Relaxed structures: NiO2

In a sheet of NiO2, one O atom in 24 was replaced by F, S or Cl. All runs used one cell of 36 atoms, in which the atoms and the in-plane lattice relaxed.

A sheet of NiO2, relaxed in r2SCAN:
36
Lattice="8.3205 4.8038 0 -8.3205 4.8038 0 0 0 14.8975" pbc="T T F"
O -2.773 1.601 6.508
O 0 1.601 6.508
O 2.773 1.601 6.508
O -6.934 4.003 6.508
O -4.16 4.003 6.508
O -1.387 4.003 6.508
O 1.387 4.003 6.508
O 4.16 4.003 6.508
O 6.934 4.003 6.508
O -2.773 6.405 6.508
O 0 6.405 6.508
O 2.773 6.405 6.508
Ni 0 0 7.449
Ni -4.16 2.402 7.449
Ni -1.387 2.402 7.449
Ni 1.387 2.402 7.449
Ni 4.16 2.402 7.449
Ni -5.547 4.804 7.449
Ni -2.774 4.804 7.449
Ni 0 4.804 7.449
Ni 2.774 4.804 7.449
Ni 5.547 4.804 7.449
Ni -1.387 7.206 7.449
Ni 1.387 7.206 7.449
O -1.387 0.801 8.389
O 1.387 0.801 8.389
O -5.547 3.203 8.389
O -2.773 3.203 8.389
O 0 3.203 8.389
O 2.773 3.203 8.389
O 5.547 3.203 8.389
O -4.16 5.604 8.389
O -1.387 5.604 8.389
O 1.387 5.604 8.389
O 4.16 5.604 8.389
O 0 8.006 8.389

A sheet of NiO2, relaxed in r2SCAN+rVV10:
36
Lattice="8.2993 4.7916 0 -8.2993 4.7916 0 0 0 14.8975" pbc="T T F"
O -2.766 1.597 6.506
O 0 1.597 6.506
O 2.766 1.597 6.506
O -6.916 3.993 6.506
O -4.15 3.993 6.506
O -1.383 3.993 6.506
O 1.383 3.993 6.506
O 4.15 3.993 6.506
O 6.916 3.993 6.506
O -2.766 6.389 6.506
O 0 6.389 6.506
O 2.766 6.389 6.506
Ni 0 0 7.449
Ni -4.15 2.396 7.449
Ni -1.383 2.396 7.449
Ni 1.383 2.396 7.449
Ni 4.15 2.396 7.449
Ni -5.533 4.792 7.449
Ni -2.766 4.792 7.449
Ni 0 4.792 7.449
Ni 2.766 4.792 7.449
Ni 5.533 4.792 7.449
Ni -1.383 7.187 7.449
Ni 1.383 7.187 7.449
O -1.383 0.799 8.392
O 1.383 0.799 8.392
O -5.533 3.194 8.392
O -2.766 3.194 8.392
O 0 3.194 8.392
O 2.766 3.194 8.392
O 5.533 3.194 8.392
O -4.15 5.59 8.392
O -1.383 5.59 8.392
O 1.383 5.59 8.392
O 4.15 5.59 8.392
O 0 7.986 8.392

F substituting for O in a sheet of NiO2, 1 in 24, spin-polarized, relaxed in r2SCAN:
36
Lattice="8.3467 4.8189 0 -8.3467 4.8189 0 0 0 14.8975" pbc="T T F"
O -2.775 1.604 6.497
O -4.158 4.007 6.488
O -1.385 4.01 6.497
O 1.391 4.034 6.488
O 4.168 4.01 6.497
O 6.94 4.007 6.488
O -2.79 6.423 6.497
O 0.002 6.433 6.497
O 2.78 6.433 6.497
O 0.015 1.598 6.551
O 2.767 1.598 6.551
O -6.956 4.033 6.551
Ni -4.166 2.404 7.433
Ni -1.389 2.408 7.448
Ni 4.171 2.408 7.448
Ni -2.774 4.815 7.433
Ni -0.001 4.828 7.433
Ni 2.783 4.828 7.433
Ni 5.556 4.815 7.433
Ni -1.399 7.223 7.433
Ni 1.391 7.231 7.448
Ni 1.391 2.452 7.459
Ni -5.528 4.798 7.459
Ni 8.31 4.798 7.459
O -2.781 3.212 8.375
O -0.008 3.239 8.388
O 2.791 3.239 8.388
O 5.563 3.212 8.375
O -4.147 5.616 8.388
O -1.391 5.622 8.37
O 1.391 5.623 8.375
O 4.173 5.622 8.37
O 6.929 5.616 8.388
O -0.018 8.011 8.388
O 2.8 8.011 8.388
F 1.391 0.803 8.547

F substituting for O in a sheet of NiO2, 1 in 24, spin-polarized, relaxed in PBEsol:
36
Lattice="8.3724 4.8338 0 -8.3724 4.8338 0 0 0 14.8975" pbc="T T F"
O -2.782 1.61 6.502
O -4.176 4.022 6.496
O -1.39 4.021 6.502
O 1.395 4.04 6.496
O 4.181 4.021 6.502
O 6.967 4.022 6.496
O -2.8 6.444 6.502
O 0.003 6.453 6.502
O 2.787 6.453 6.502
O 0.018 1.601 6.562
O 2.772 1.601 6.562
O -6.977 4.049 6.562
Ni -4.179 2.413 7.43
Ni -1.393 2.416 7.448
Ni 4.184 2.416 7.448
Ni -2.783 4.83 7.43
Ni 0 4.842 7.43
Ni 2.791 4.842 7.43
Ni 5.574 4.83 7.43
Ni -1.403 7.246 7.43
Ni 1.395 7.253 7.448
Ni 1.395 2.456 7.463
Ni -5.548 4.814 7.463
Ni 8.339 4.814 7.463
O -2.789 3.222 8.365
O -0.008 3.248 8.38
O 2.799 3.248 8.38
O 5.58 3.222 8.365
O -4.16 5.633 8.38
O -1.395 5.639 8.358
O 1.395 5.641 8.365
O 4.186 5.639 8.358
O 6.951 5.633 8.38
O -0.018 8.037 8.38
O 2.809 8.037 8.38
F 1.395 0.806 8.563

F substituting for O in a sheet of NiO2, 1 in 24, spin-polarized, relaxed in r2SCAN+rVV10:
36
Lattice="8.3248 4.8063 0 -8.3248 4.8063 0 0 0 14.8975" pbc="T T F"
O -2.767 1.6 6.495
O 0.014 1.594 6.548
O 2.76 1.594 6.548
O -6.937 4.022 6.548
O -4.147 3.996 6.486
O -1.382 4 6.495
O 1.387 4.023 6.486
O 4.157 4 6.495
O 6.922 3.996 6.486
O -2.782 6.406 6.495
O 0.002 6.416 6.495
O 2.773 6.416 6.495
Ni -4.155 2.398 7.433
Ni -1.386 2.402 7.448
Ni 4.161 2.402 7.448
Ni -2.767 4.802 7.433
Ni -0.001 4.815 7.433
Ni 2.776 4.815 7.433
Ni 5.542 4.802 7.433
Ni -1.395 7.204 7.433
Ni 1.387 7.212 7.448
Ni 1.387 2.445 7.459
Ni -5.514 4.786 7.459
Ni 8.289 4.786 7.459
O -2.774 3.204 8.377
O -0.009 3.23 8.39
O 2.784 3.23 8.39
O 5.549 3.204 8.377
O -4.136 5.602 8.39
O -1.387 5.607 8.372
O 1.387 5.609 8.377
O 4.162 5.607 8.372
O 6.911 5.602 8.39
O -0.018 7.99 8.39
O 2.793 7.99 8.39
F 1.387 0.801 8.548

S substituting for O in a sheet of NiO2, 1 in 24, relaxed in r2SCAN:
36
Lattice="8.3677 4.8311 0 -8.3677 4.8311 0 0 0 14.8975" pbc="T T F"
O -2.773 1.607 6.475
O -4.162 4.013 6.461
O -1.383 4.014 6.475
O 4.173 4.014 6.475
O 6.951 4.013 6.461
O 1.395 4.051 6.461
O -2.806 6.438 6.475
O 0.005 6.457 6.475
O 2.784 6.457 6.475
O 0.031 1.593 6.589
O 2.759 1.593 6.589
O -6.973 4.061 6.589
Ni -4.173 2.409 7.404
Ni -1.396 2.417 7.437
Ni 4.186 2.417 7.437
Ni -2.779 4.825 7.404
Ni 0 4.843 7.404
Ni 2.789 4.843 7.404
Ni 5.568 4.825 7.404
Ni -1.405 7.24 7.404
Ni 1.395 7.245 7.437
Ni 1.395 2.466 7.502
Ni -5.535 4.806 7.502
Ni 8.324 4.806 7.502
O -2.79 3.221 8.345
O 5.579 3.221 8.345
O -1.395 5.636 8.34
O 1.395 5.635 8.345
O 4.184 5.636 8.34
O -0.023 3.274 8.382
O 2.812 3.274 8.382
O -4.126 5.629 8.382
O 6.916 5.629 8.382
O -0.035 8.006 8.382
O 2.824 8.006 8.382
S 1.395 0.805 8.911

S substituting for O in a sheet of NiO2, 1 in 24, relaxed in PBEsol:
36
Lattice="8.3949 4.8468 0 -8.3949 4.8468 0 0 0 14.8975" pbc="T T F"
O -2.783 1.612 6.484
O -4.173 4.025 6.466
O -1.388 4.028 6.484
O 4.187 4.028 6.484
O 6.971 4.025 6.466
O 1.399 4.067 6.466
O -2.813 6.459 6.484
O 0.004 6.477 6.484
O 2.794 6.477 6.484
O 0.03 1.598 6.593
O 2.768 1.598 6.593
O -6.996 4.074 6.593
Ni -4.187 2.417 7.406
Ni -1.401 2.424 7.438
Ni 4.199 2.424 7.438
Ni -2.788 4.841 7.406
Ni 5.586 4.841 7.406
Ni 0 4.859 7.406
Ni 2.799 4.859 7.406
Ni -1.409 7.264 7.406
Ni 1.399 7.268 7.438
Ni 1.399 2.474 7.498
Ni -5.553 4.822 7.498
Ni 8.351 4.822 7.498
O -2.799 3.231 8.339
O 5.597 3.231 8.339
O -1.399 5.655 8.337
O 1.399 5.654 8.339
O 4.197 5.655 8.337
O -0.022 3.281 8.375
O 2.82 3.281 8.375
O -4.143 5.648 8.375
O 6.942 5.648 8.375
O -0.033 8.034 8.375
O 2.831 8.034 8.375
S 1.399 0.808 8.881

S substituting for O in a sheet of NiO2, 1 in 24, relaxed in r2SCAN+rVV10:
36
Lattice="8.3457 4.8184 0 -8.3457 4.8184 0 0 0 14.8975" pbc="T T F"
O -2.766 1.603 6.472
O -4.151 4.003 6.459
O -1.38 4.003 6.472
O 1.391 4.04 6.459
O 4.162 4.003 6.472
O 6.933 4.003 6.459
O -2.798 6.421 6.472
O 0.005 6.44 6.472
O 2.777 6.44 6.472
O 0.03 1.589 6.586
O 2.751 1.589 6.586
O -6.955 4.05 6.586
Ni -4.163 2.403 7.404
Ni -1.393 2.41 7.437
Ni 4.175 2.41 7.437
Ni -2.771 4.813 7.404
Ni 0 4.83 7.404
Ni 2.782 4.83 7.404
Ni 5.553 4.813 7.404
Ni -1.401 7.221 7.404
Ni 1.391 7.225 7.437
Ni 1.391 2.459 7.501
Ni -5.521 4.793 7.501
Ni 8.303 4.793 7.501
O -2.783 3.213 8.347
O 5.565 3.213 8.347
O -1.391 5.621 8.343
O 1.391 5.62 8.347
O 4.173 5.621 8.343
O -0.023 3.265 8.384
O 2.805 3.265 8.384
O -4.115 5.615 8.384
O 6.897 5.615 8.384
O -0.034 7.984 8.384
O 2.816 7.984 8.384
S 1.391 0.803 8.913

Cl substituting for O in a sheet of NiO2, 1 in 24, spin-polarized, relaxed in r2SCAN:
36
Lattice="8.3682 4.8314 0 -8.3682 4.8314 0 0 0 14.8975" pbc="T T F"
O -2.775 1.609 6.465
O -4.179 4.023 6.47
O -1.386 4.015 6.465
O 1.395 4.032 6.47
O 4.175 4.015 6.465
O 6.968 4.023 6.47
O -2.804 6.44 6.465
O 0.006 6.455 6.465
O 2.784 6.455 6.465
O 0.033 1.592 6.586
O 2.757 1.592 6.586
O -6.974 4.064 6.586
Ni -1.396 2.417 7.431
Ni 4.186 2.417 7.431
Ni -2.778 4.827 7.396
Ni -0.002 4.844 7.396
Ni 2.792 4.844 7.396
Ni 5.567 4.827 7.396
Ni -1.404 7.239 7.396
Ni 1.395 7.245 7.431
Ni 4.194 7.239 7.396
Ni 1.395 2.457 7.501
Ni -5.543 4.811 7.501
Ni 8.333 4.811 7.501
O -2.792 3.223 8.337
O 5.582 3.223 8.337
O -1.395 5.637 8.33
O 1.395 5.633 8.337
O 4.184 5.637 8.33
O -0.026 3.276 8.373
O 2.815 3.276 8.373
O -4.124 5.632 8.373
O 6.913 5.632 8.373
O -0.034 8.002 8.373
O 2.824 8.002 8.373
Cl 1.395 0.805 9.116

Cl substituting for O in a sheet of NiO2, 1 in 24, spin-polarized, relaxed in PBEsol:
36
Lattice="8.391 4.8445 0 -8.391 4.8445 0 0 0 14.8975" pbc="T T F"
O -2.784 1.613 6.473
O -4.195 4.037 6.479
O -1.391 4.027 6.473
O 1.398 4.038 6.479
O 4.188 4.027 6.473
O 6.992 4.037 6.479
O -2.81 6.458 6.473
O 0.005 6.471 6.473
O 2.792 6.471 6.473
O 0.033 1.596 6.588
O 2.764 1.596 6.588
O -6.992 4.076 6.588
Ni -1.4 2.423 7.431
Ni 4.197 2.423 7.431
Ni -2.786 4.841 7.397
Ni 5.583 4.841 7.397
Ni -0.002 4.856 7.397
Ni 2.799 4.856 7.397
Ni -1.407 7.259 7.397
Ni 1.398 7.266 7.431
Ni 4.204 7.259 7.397
Ni 1.398 2.456 7.5
Ni -5.565 4.828 7.5
Ni 8.362 4.828 7.5
O -2.799 3.231 8.331
O 5.596 3.231 8.331
O 1.398 5.649 8.331
O -1.398 5.652 8.326
O 4.195 5.652 8.326
O -0.024 3.278 8.367
O 2.821 3.278 8.367
O -4.141 5.648 8.367
O 6.938 5.648 8.367
O -0.03 8.029 8.367
O 2.827 8.029 8.367
Cl 1.398 0.807 9.094

Cl substituting for O in a sheet of NiO2, 1 in 24, spin-polarized, relaxed in r2SCAN+rVV10:
36
Lattice="8.3454 4.8182 0 -8.3454 4.8182 0 0 0 14.8975" pbc="T T F"
O -2.768 1.604 6.463
O -4.168 4.013 6.467
O -1.382 4.004 6.463
O 1.391 4.02 6.467
O 4.164 4.004 6.463
O 6.95 4.013 6.467
O -2.796 6.423 6.463
O 0.006 6.437 6.463
O 2.776 6.437 6.463
O 0.032 1.588 6.582
O 2.75 1.588 6.582
O -6.955 4.052 6.582
Ni -1.393 2.41 7.431
Ni 4.175 2.41 7.431
Ni -2.77 4.814 7.396
Ni -0.002 4.83 7.396
Ni 2.784 4.83 7.396
Ni 5.552 4.814 7.396
Ni -1.4 7.22 7.396
Ni 1.391 7.225 7.431
Ni 4.182 7.22 7.396
Ni 1.391 2.449 7.5
Ni -5.529 4.798 7.5
Ni 8.311 4.798 7.5
O -2.785 3.214 8.34
O 5.567 3.214 8.34
O -1.391 5.621 8.333
O 1.391 5.618 8.34
O 4.173 5.621 8.333
O -0.026 3.266 8.376
O 2.808 3.266 8.376
O -4.113 5.617 8.376
O 6.895 5.617 8.376
O -0.034 7.981 8.376
O 2.816 7.981 8.376
Cl 1.391 0.803 9.115
